Relaxed structures: ZrWO2

In ZrWO2, every W atom was replaced by Cr, Nb or Mo. Each began in the structure of ZrWO2, and the atoms and the lattice relaxed within its symmetry.

ZrNbO2 (P-6), held on the lattice of ZrWO2, relaxed in PBE (VASP):
{"group": "P-6", "cell": {"a": 4.95, "c": 6.847}, "sites": [["Nb", "1c", "1/3", "2/3", 0], ["Nb", "1d", "1/3", "2/3", 0.5], ["Nb", "1f", "2/3", "1/3", 0.5], ["O", "6l", 0.0037, 0.4247, 0.2525], ["Zr", "1e", "2/3", "1/3", 0], ["Zr", "2g", 0, 0, 0.2537]]}
